Relaxed structures: TiMo3Se6Te2

Biaxial strain was applied to TiMo3Se6Te2 in the (010) plane. Positive strain is tensile. Indices refer to the conventional cell of the ordered crystal (Imm2). The atoms and the rest of the lattice relaxed, so that the only stress is the imposed one.

TiMo3Se6Te2 (Imm2), relaxed in rev-vdW-DF2 (VASP):
{"group": "Imm2", "cell": {"a": 3.392, "b": 26.241, "c": 5.911}, "sites": [["Mo", "2b", 0, 0.5, 0.336], ["Mo", "4d", 0, 0.2498, 0.6611], ["Se", "4d", 0, 0.0625, 0.6752], ["Se", "4d", 0, 0.3117, 0.3292], ["Se", "4d", 0, 0.4378, 0.6709], ["Te", "4d", 0, 0.1781, 0.3276], ["Ti", "2a", 0, 0, 0.3359]]}

TiMo3Se6Te2 (Imm2), +0.75% biaxial strain in the (010) plane, relaxed in r2SCAN+D3(BJ) (VASP):
{"group": "Imm2", "cell": {"a": 3.417, "b": 26.183, "c": 5.962}, "sites": [["Mo", "2b", 0, 0.5, 0.3359], ["Mo", "4d", 0, 0.2499, 0.6615], ["Se", "4d", 0, 0.0616, 0.6757], ["Se", "4d", 0, 0.3106, 0.3298], ["Se", "4d", 0, 0.4386, 0.6697], ["Te", "4d", 0, 0.1791, 0.3281], ["Ti", "2a", 0, 0, 0.3345]]}

TiMo3Se6Te2 (Imm2), +0.75% biaxial strain in the (010) plane, relaxed in rev-vdW-DF2 (VASP):
{"group": "Imm2", "cell": {"a": 3.417, "b": 26.09, "c": 5.955}, "sites": [["Mo", "2b", 0, 0.5, 0.3359], ["Mo", "4d", 0, 0.2498, 0.6611], ["Se", "4d", 0, 0.0626, 0.6755], ["Se", "4d", 0, 0.3117, 0.3294], ["Se", "4d", 0, 0.4378, 0.6705], ["Te", "4d", 0, 0.1781, 0.3274], ["Ti", "2a", 0, 0, 0.3361]]}

TiMo3Se6Te2 (Imm2), +1.5% biaxial strain in the (010) plane, relaxed in r2SCAN+D3(BJ) (VASP):
{"group": "Imm2", "cell": {"a": 3.442, "b": 26.041, "c": 6.006}, "sites": [["Mo", "2b", 0, 0.5, 0.3359], ["Mo", "4d", 0, 0.2499, 0.6615], ["Se", "4d", 0, 0.0617, 0.676], ["Se", "4d", 0, 0.3106, 0.3298], ["Se", "4d", 0, 0.4387, 0.6695], ["Te", "4d", 0, 0.1791, 0.3279], ["Ti", "2a", 0, 0, 0.3348]]}

TiMo3Se6Te2 (Imm2), +1.5% biaxial strain in the (010) plane, relaxed in rev-vdW-DF2 (VASP):
{"group": "Imm2", "cell": {"a": 3.442, "b": 25.95, "c": 6.0}, "sites": [["Mo", "2b", 0, 0.5, 0.6641], ["Mo", "4d", 0, 0.2498, 0.339], ["Se", "4d", 0, 0.0626, 0.3241], ["Se", "4d", 0, 0.3116, 0.6707], ["Se", "4d", 0, 0.4379, 0.3296], ["Te", "4d", 0, 0.1781, 0.6728], ["Ti", "2a", 0, 0, 0.6635]]}

TiMo3Se6Te2 (Imm2), +2.25% biaxial strain in the (010) plane, relaxed in r2SCAN+D3(BJ) (VASP):
{"group": "Imm2", "cell": {"a": 3.468, "b": 25.925, "c": 6.051}, "sites": [["Mo", "2b", 0, 0.5, 0.6641], ["Mo", "4d", 0, 0.2499, 0.3385], ["Se", "4d", 0, 0.0616, 0.3237], ["Se", "4d", 0, 0.3105, 0.6702], ["Se", "4d", 0, 0.4387, 0.3308], ["Te", "4d", 0, 0.1791, 0.6723], ["Ti", "2a", 0, 0, 0.665]]}

TiMo3Se6Te2 (Imm2), +2.25% biaxial strain in the (010) plane, relaxed in rev-vdW-DF2 (VASP):
{"group": "Imm2", "cell": {"a": 3.468, "b": 25.831, "c": 6.044}, "sites": [["Mo", "2b", 0, 0.5, 0.3361], ["Mo", "4d", 0, 0.2498, 0.6609], ["Se", "4d", 0, 0.0626, 0.6763], ["Se", "4d", 0, 0.3116, 0.3292], ["Se", "4d", 0, 0.438, 0.6702], ["Te", "4d", 0, 0.1782, 0.3269], ["Ti", "2a", 0, 0, 0.3368]]}

TiMo3Se6Te2 (Imm2), +2.25% biaxial strain in the (010) plane, other dimensions held, relaxed in r2SCAN+D3(BJ) (VASP):
{"group": "Imm2", "cell": {"a": 3.468, "b": 26.334, "c": 6.051}, "sites": [["Mo", "2b", 0, 0.5, 0.6636], ["Mo", "4d", 0, 0.2499, 0.339], ["Se", "4d", 0, 0.0608, 0.3231], ["Se", "4d", 0, 0.3096, 0.6708], ["Se", "4d", 0, 0.4395, 0.3303], ["Te", "4d", 0, 0.18, 0.6725], ["Ti", "2a", 0, 0, 0.6647]]}

TiMo3Se6Te2 (Imm2), +2.25% biaxial strain in the (010) plane, other dimensions held, relaxed in rev-vdW-DF2 (VASP):
{"group": "Imm2", "cell": {"a": 3.468, "b": 26.25, "c": 6.044}, "sites": [["Mo", "2b", 0, 0.5, 0.3358], ["Mo", "4d", 0, 0.2498, 0.6612], ["Se", "4d", 0, 0.0617, 0.676], ["Se", "4d", 0, 0.3106, 0.3294], ["Se", "4d", 0, 0.4387, 0.6699], ["Te", "4d", 0, 0.1791, 0.3275], ["Ti", "2a", 0, 0, 0.3361]]}
